Crystal record: ZrTiSe6 (Pm)

ZrTiSe6 was built from ZrS3 (P21/m) by replacing 50% of the Zr by Ti in an ordered pattern, then replacing S by Se.

Method
r2SCAN+D3(BJ): meta-GGA DFT (our DFT code), gave the structure
HSE06+D3(BJ): hybrid DFT (our DFT code), relaxed for itself
rVV10: plane-wave DFT (our DFT code), relaxed for itself
LDA: plane-wave DFT (VASP), relaxed for itself

Computing times, on virtual CPUs of a shared AMD EPYC server
Method | k-points | One run
r2SCAN+D3(BJ) (our DFT code) | 7×10×4 | 2.4 min on 1 CPU
rVV10 (our DFT code) | 7×10×4 | 2.1 min on 1 CPU
LDA (VASP) | 7×10×4 | not given
HSE06+D3(BJ) (our DFT code) | 3×4×2 | 2 min on 1 CPU
One run is the wall time to compute the 8-atom cell from scratch, at fixed geometry with those k-points, plus any analysis of its bands, orbitals and charges, which differs between methods. Semilocal runs correct the energies, forces and stresses of HSE06+D3(BJ) (our DFT code) for a coarse k-mesh, and a single run's time leaves them out.

HSE06+D3(BJ) (our DFT code): In tests on layered crystals, this functional made a layer's own lattice about 1% too small, and put the layers about 3% too close. The HSE06+D3(BJ) k-mesh is coarse, which can put its gap about 0.05 eV off. The density of states is a broadened average over interpolated bands, and can be 20% or more from the value at the Fermi level itself.

Structure
Monoclinic, Pm (No. 6), with a = 5.375 Å, b = 3.656 Å, c = 9.368 Å, β = 97.5°
Se 1b (0.049, 1/2, 0.828), 1a (0.959, 0, 0.180), 1b (0.614, 1/2, 0.837), 1a (0.387, 0, 0.174), 1b (0.734, 1/2, 0.440), 1a (0.259, 0, 0.544)
Ti 1b (0.214, 1/2, 0.341)
Zr 1a (0.784, 0, 0.654)

Stability
At 0 K, r2SCAN+D3(BJ) finds no imaginary vibration at the zone centre.

Properties
Property | r2SCAN+D3(BJ) | HSE06+D3(BJ) | rVV10 | LDA
Band gap (eV) | 0.39 | 0.34 | 0.00 | 0.00
Formation energy (eV/atom) | −1.095 | −1.112 | −0.895 | −0.978
Volume per atom (Å³) | 22.81 | 21.25 | 23.68 | 21.05
Bulk modulus (GPa) | n/a | n/a | 36 | n/a
Density of states within 0.4 eV of E_F (states/eV per atom) | n/a | n/a | 0.17 | 0.25
Shear modulus (GPa) | n/a | n/a | 18 | n/a

In r2SCAN+D3(BJ) the gap is indirect; the valence edge is mainly Se p; the conduction edge is mainly Se p. The tight-binding model GFN1-xTB disagrees on the density of states within 0.4 eV of E_F, giving 0.54 states/eV per atom.